Monoclinic ZrSnS2TeSe from first principles

This crystal was derived from ZrSnS2Se2 (Cc; itself made from SnS2 by substitution) by making a 1 + 1 superlattice of Se and Te (100) planes (on the ordered crystal's own axes).

GPAW relaxed the cell in PBEsol, with GPAW's PBE PAW data sets, plane waves to 550 eV, Gaussian smearing of 0.1 eV. A copy was also relaxed with the machine-learned potential SevenNet-l3i5.

Computing times, on virtual CPUs of a shared Intel Xeon server
Method | k-points | One run
PBEsol (GPAW) | 6×6×6 | 3.7 min on 8 CPUs
rSCAN (VASP) | 6×6×6 | not given
HSE06 (VASP) | 3×3×3 | not given
SevenNet-l3i5 | n/a | under 1 s on 1 CPU
One run is the wall time to compute the 12-atom cell from scratch, at fixed geometry with those k-points, plus any analysis of its bands, orbitals and charges, which differs between methods.

The formation energy's elemental references include the S8 molecule. The density of states is a broadened average over interpolated bands, and can be 20% or more from the value at the Fermi level itself.

The crystal is monoclinic (Cc). Its primitive cell in extended XYZ format, in Å:
12
Lattice="0 -7.3614 -0.0385 0 0.0308 7.4854 -5.578 -3.6961 -3.762" pbc="T T T"
S -3.095 -6.389 4.523
S -5.363 -4.643 -0.836
S -2.483 -2.708 4.542
S -0.215 -0.931 6.669
Te -2.406 -6.392 0.969
Te -3.172 -2.711 0.989
Se -5.357 -8.377 -0.853
Se -0.221 -4.665 6.652
Zr -2.708 -8.247 -1.358
Zr -2.87 -4.567 -1.339
Sn -0.306 -2.745 1.104
Sn -5.272 -6.425 1.085

Formation energy (eV/atom): PBEsol gives −0.798, SevenNet-l3i5 gives −0.792
Volume per atom (Å³): PBEsol gives 25.61, SevenNet-l3i5 gives 27.48
Bulk modulus (GPa): SevenNet-l3i5 gives 29
Density of states within 0.4 eV of E_F (states/eV per atom): PBEsol gives 0.24

It has no band gap in PBEsol.

At 0 K, SevenNet-l3i5 finds no imaginary vibration at the zone centre.